Crystal record: DyNi2O6 (P-31m)

DyNi2O6 was built from YMn2O6 (P-31m) by replacing Y by Dy, then replacing Mn by Ni.

Method
Structure relaxed by PBEsol in our DFT code. Also run on that structure: PBEsol+U (VASP; U = 6 eV on Dy f). Relaxed separately: the machine-learned potential CHGNet 0.3.0.

Computing times, on virtual CPUs of a shared AMD EPYC server
Method | k-points | One run
PBEsol (our DFT code) | 8×8×7 | 1.8 min on 1 CPU
PBEsol+U (VASP) | 8×8×7 | not given
r2SCAN (VASP) | 8×8×7 | not given
TASK (VASP) | 8×8×7 | not given
HISS (our DFT code) | 4×4×4 | 2 min on 2 CPUs
HSE06 (our DFT code) | 8×8×7 | 4.6 min on 12 CPUs
CHGNet 0.3.0 | n/a | under 1 s on 1 CPU
PBEsol+DMFT (w2dynamics) | 8×10×10 | not given
One run is the wall time to compute the 9-atom cell from scratch, at fixed geometry with those k-points, plus any analysis of its bands, orbitals and charges, which differs between methods. DMFT's k-points and times are for primitive cells, which can have fewer atoms, and one run covers its bands and all the iterations of its loop.

PBEsol: Without U the 4f levels lie too near the Fermi level. PBEsol+U: An open 4f shell can settle in one of several states. Bulk DyNi2O6 was computed with one antiparallel order, which can lower its symmetry. At its relaxed geometry under PBEsol, the parallel order ends within 15 meV per magnetic atom, so the true order is left open.

Structure
The crystal is trigonal (P-31m). Its primitive cell in POSCAR format:
DyNi2O6
1.0
4.7906 0 0
-2.3953 4.1488 0
0 0 4.7478
O Ni Dy
6 2 1
Direct
0.3642 0 0.2839
0.6358 0 0.7161
0 0.3642 0.2839
0 0.6358 0.7161
0.6358 0.6358 0.2839
0.3642 0.3642 0.7161
0.3333 0.6667 0.5
0.6667 0.3333 0.5
0 0 0

Stability
At 0 K, CHGNet 0.3.0 finds it unstable, with imaginary vibration in a supercell of 72 atoms (down to 41i cm⁻¹).

Properties
Property | Method and value
Band gap (eV) | PBEsol gives 0.00, PBEsol+U gives 0.26
Formation energy (eV/atom) | PBEsol gives −1.477
Spin moment per atom (μB) | PBEsol gives 0.66, PBEsol+U gives 0.67
Volume per atom (Å³) | PBEsol gives 10.48, CHGNet 0.3.0 gives 11.15
Bulk modulus (GPa) | CHGNet 0.3.0 gives 114

It has no band gap in PBEsol. Dynamical mean-field theory (PBEsol+DMFT in w2dynamics; U = 8.9 eV and J = 0.93 eV on Ni d; a static U of 8 eV on O p; no 4f states) describes the paramagnet at 600 K. Such results depend on U and J, and some true Mott insulators stay metals. The paramagnet is a Fermi liquid. It has a mass enhancement of 1.1 and no large unscreened d moment.